Relaxed structures: Ga3AlAs4

In Ga3AlAs4, every As atom was replaced by N or P. Each began in the structure of Ga3AlAs4, and the atoms and the lattice relaxed within its symmetry.

Ga3AlAs4 (I-42m), relaxed in PBEsol (VASP):
{"group": "I-42m", "cell": {"a": 5.669, "c": 11.338}, "sites": [["Al", "2a", 0, 0, 0], ["As", "8i", 0.2496, 0.2496, 0.625], ["Ga", "2b", 0, 0, 0.5], ["Ga", "4d", 0, 0.5, 0.25]]}

Ga3AlAs4 (I-42m), relaxed in LDA (GPAW):
{"group": "I-42m", "cell": {"a": 5.633, "c": 11.267}, "sites": [["Al", "2a", 0, 0, 0], ["As", "8i", 0.2498, 0.2498, 0.1248], ["Ga", "2b", 0, 0, 0.5], ["Ga", "4d", 0, 0.5, 0.25]]}

Ga3AlAs4 (I-42m), relaxed in PBEsol+D3(BJ) (SIESTA):
{"group": "I-42m", "cell": {"a": 5.643, "c": 11.298}, "sites": [["Al", "2a", 0, 0, 0], ["As", "8i", 0.2498, 0.2498, 0.1248], ["Ga", "2b", 0, 0, 0.5], ["Ga", "4d", 0, 0.5, 0.25]]}

Ga3AlN4 (I-42m), relaxed in PBEsol (VASP):
{"group": "I-42m", "cell": {"a": 4.467, "c": 8.931}, "sites": [["Al", "2a", 0, 0, 0], ["Ga", "2b", 0, 0, 0.5], ["Ga", "4d", 0, 0.5, 0.25], ["N", "8i", 0.2443, 0.2443, 0.1225]]}

Ga3AlN4 (I-42m), relaxed in PBEsol+D3(BJ) (SIESTA):
{"group": "I-42m", "cell": {"a": 4.457, "c": 8.915}, "sites": [["Al", "2a", 0, 0, 0], ["Ga", "2b", 0, 0, 0.5], ["Ga", "4d", 0, 0.5, 0.25], ["N", "8i", 0.2439, 0.2439, 0.1223]]}

Ga3AlP4 (I-42m), relaxed in PBEsol (VASP):
{"group": "I-42m", "cell": {"a": 5.447, "c": 10.894}, "sites": [["Al", "2a", 0, 0, 0], ["Ga", "2b", 0, 0, 0.5], ["Ga", "4d", 0, 0.5, 0.25], ["P", "8i", 0.2494, 0.2494, 0.6251]]}

Ga3AlP4 (I-42m), relaxed in LDA (GPAW):
{"group": "I-42m", "cell": {"a": 5.436, "c": 10.872}, "sites": [["Al", "2a", 0, 0, 0], ["Ga", "2b", 0, 0, 0.5], ["Ga", "4d", 0, 0.5, 0.25], ["P", "8i", 0.2494, 0.2494, 0.1247]]}

Ga3AlP4 (I-42m), relaxed in PBEsol+D3(BJ) (SIESTA):
{"group": "I-42m", "cell": {"a": 5.428, "c": 10.861}, "sites": [["Al", "2a", 0, 0, 0], ["Ga", "2b", 0, 0, 0.5], ["Ga", "4d", 0, 0.5, 0.25], ["P", "8i", 0.25, 0.25, 0.6249]]}

Ga3AlP4 (I-42m), held on the lattice of Ga3AlAs4, relaxed in PBEsol (VASP):
{"group": "I-42m", "cell": {"a": 5.669, "c": 11.338}, "sites": [["Al", "2a", 0, 0, 0], ["Ga", "2b", 0, 0, 0.5], ["Ga", "4d", 0, 0.5, 0.25], ["P", "8i", 0.2498, 0.2498, 0.625]]}

Ga3AlP4 (I-42m), held on the lattice of Ga3AlAs4, relaxed in PBEsol+D3(BJ) (SIESTA):
{"group": "I-42m", "cell": {"a": 5.643, "c": 11.298}, "sites": [["Al", "2a", 0, 0, 0], ["Ga", "2b", 0, 0, 0.5], ["Ga", "4d", 0, 0.5, 0.25], ["P", "8i", 0.2497, 0.2497, 0.1247]]}
